Relaxed structures: Ca2SiO4

In Ca2SiO4, one Si atom in 9 was replaced by V or Sn. All runs used one cell of 63 atoms, in which the atoms and the lattice relaxed.

V substituting for Si in Ca2SiO4 (I4/mmm), 1 in 9, spin-polarized, relaxed in HSE06:
{"group": "I4/mmm", "cell": {"a": 10.779, "c": 11.625}, "sites": [["Ca", "4e", 0, 0, 0.357], ["Ca", "16m", 0.1688, 0.1688, 0.1454], ["Ca", "16n", 0, 0.333, 0.3539], ["O", "4c", 0, 0.5, 0], ["O", "4e", 0, 0, 0.1615], ["O", "8i", 0, 0.1755, 0], ["O", "8j", 0, 0.1656, 0.5], ["O", "16l", 0.1646, 0.3321, 0.5], ["O", "16m", 0.1668, 0.1668, 0.3448], ["O", "16n", 0, 0.3356, 0.1551], ["Si", "8h", 0.1662, 0.1662, 0.5], ["Si", "8i", 0, 0.3362, 0], ["V", "2a", 0, 0, 0]]}

V substituting for Si in Ca2SiO4 (I4/mmm), 1 in 9, spin-polarized, relaxed in PBEsol:
{"group": "I4/mmm", "cell": {"a": 10.772, "c": 11.578}, "sites": [["Ca", "4e", 0, 0, 0.357], ["Ca", "16m", 0.1684, 0.1684, 0.1457], ["Ca", "16n", 0, 0.3327, 0.3535], ["O", "4c", 0, 0.5, 0], ["O", "4e", 0, 0, 0.1631], ["O", "8i", 0, 0.1754, 0], ["O", "8j", 0, 0.1656, 0.5], ["O", "16l", 0.1646, 0.3321, 0.5], ["O", "16m", 0.1668, 0.1668, 0.3436], ["O", "16n", 0, 0.3353, 0.1563], ["Si", "8h", 0.1663, 0.1663, 0.5], ["Si", "8i", 0, 0.3363, 0], ["V", "2a", 0, 0, 0]]}

V substituting for Si in Ca2SiO4 (I4/mmm), 1 in 9, spin-polarized, relaxed in r2SCAN:
{"group": "I4/mmm", "cell": {"a": 10.779, "c": 11.641}, "sites": [["Ca", "4e", 0, 0, 0.357], ["Ca", "16m", 0.1686, 0.1686, 0.1456], ["Ca", "16n", 0, 0.3327, 0.3535], ["O", "4c", 0, 0.5, 0], ["O", "4e", 0, 0, 0.1625], ["O", "8i", 0, 0.1759, 0], ["O", "8j", 0, 0.1656, 0.5], ["O", "16l", 0.1645, 0.332, 0.5], ["O", "16m", 0.1667, 0.1667, 0.3445], ["O", "16n", 0, 0.3356, 0.1554], ["Si", "8h", 0.1663, 0.1663, 0.5], ["Si", "8i", 0, 0.3364, 0], ["V", "2a", 0, 0, 0]]}

V substituting for Si in Ca2SiO4 (I4/mmm), 1 in 9, spin-polarized, relaxed in r2SCAN+D3(BJ):
{"group": "I4/mmm", "cell": {"a": 10.734, "c": 11.603}, "sites": [["Ca", "4e", 0, 0, 0.3568], ["Ca", "16m", 0.1685, 0.1685, 0.1459], ["Ca", "16n", 0, 0.3327, 0.3533], ["O", "4c", 0, 0.5, 0], ["O", "4e", 0, 0, 0.1628], ["O", "8i", 0, 0.1759, 0], ["O", "8j", 0, 0.1656, 0.5], ["O", "16l", 0.1645, 0.3321, 0.5], ["O", "16m", 0.1667, 0.1667, 0.3441], ["O", "16n", 0, 0.3355, 0.1558], ["Si", "8h", 0.1663, 0.1663, 0.5], ["Si", "8i", 0, 0.3365, 0], ["V", "2a", 0, 0, 0]]}

Sn substituting for Si in Ca2SiO4 (I4/mmm), 1 in 9, relaxed in HSE06:
{"group": "I4/mmm", "cell": {"a": 10.846, "c": 11.665}, "sites": [["Ca", "4e", 0, 0, 0.3593], ["Ca", "16m", 0.171, 0.171, 0.1471], ["Ca", "16n", 0, 0.3334, 0.3538], ["O", "4c", 0, 0.5, 0], ["O", "4e", 0, 0, 0.1713], ["O", "8i", 0, 0.1812, 0], ["O", "8j", 0, 0.1654, 0.5], ["O", "16l", 0.1638, 0.3319, 0.5], ["O", "16m", 0.1678, 0.1678, 0.3455], ["O", "16n", 0, 0.3381, 0.1551], ["Si", "8h", 0.1664, 0.1664, 0.5], ["Si", "8i", 0, 0.3388, 0], ["Sn", "2a", 0, 0, 0]]}

Sn substituting for Si in Ca2SiO4 (I4/mmm), 1 in 9, relaxed in PBEsol:
{"group": "I4/mmm", "cell": {"a": 10.845, "c": 11.616}, "sites": [["Ca", "4e", 0, 0, 0.3595], ["Ca", "16m", 0.1709, 0.1709, 0.1475], ["Ca", "16n", 0, 0.3334, 0.3533], ["O", "4c", 0, 0.5, 0], ["O", "4e", 0, 0, 0.1725], ["O", "8i", 0, 0.1813, 0], ["O", "8j", 0, 0.1655, 0.5], ["O", "16l", 0.1638, 0.332, 0.5], ["O", "16m", 0.1678, 0.1678, 0.3443], ["O", "16n", 0, 0.3383, 0.1564], ["Si", "8h", 0.1664, 0.1664, 0.5], ["Si", "8i", 0, 0.339, 0], ["Sn", "2a", 0, 0, 0]]}

Sn substituting for Si in Ca2SiO4 (I4/mmm), 1 in 9, relaxed in r2SCAN:
{"group": "I4/mmm", "cell": {"a": 10.843, "c": 11.681}, "sites": [["Ca", "4e", 0, 0, 0.3593], ["Ca", "16m", 0.1708, 0.1708, 0.1474], ["Ca", "16n", 0, 0.3332, 0.3535], ["O", "4c", 0, 0.5, 0], ["O", "4e", 0, 0, 0.1716], ["O", "8i", 0, 0.1813, 0], ["O", "8j", 0, 0.1655, 0.5], ["O", "16l", 0.1638, 0.3319, 0.5], ["O", "16m", 0.1677, 0.1677, 0.3452], ["O", "16n", 0, 0.3381, 0.1555], ["Si", "8h", 0.1664, 0.1664, 0.5], ["Si", "8i", 0, 0.3389, 0], ["Sn", "2a", 0, 0, 0]]}

Sn substituting for Si in Ca2SiO4 (I4/mmm), 1 in 9, relaxed in r2SCAN+D3(BJ):
{"group": "I4/mmm", "cell": {"a": 10.798, "c": 11.644}, "sites": [["Ca", "4e", 0, 0, 0.3592], ["Ca", "16m", 0.1707, 0.1707, 0.1476], ["Ca", "16n", 0, 0.3332, 0.3532], ["O", "4c", 0, 0.5, 0], ["O", "4e", 0, 0, 0.1718], ["O", "8i", 0, 0.1813, 0], ["O", "8j", 0, 0.1655, 0.5], ["O", "16l", 0.1638, 0.3319, 0.5], ["O", "16m", 0.1676, 0.1676, 0.3448], ["O", "16n", 0, 0.3381, 0.1559], ["Si", "8h", 0.1664, 0.1664, 0.5], ["Si", "8i", 0, 0.339, 0], ["Sn", "2a", 0, 0, 0]]}
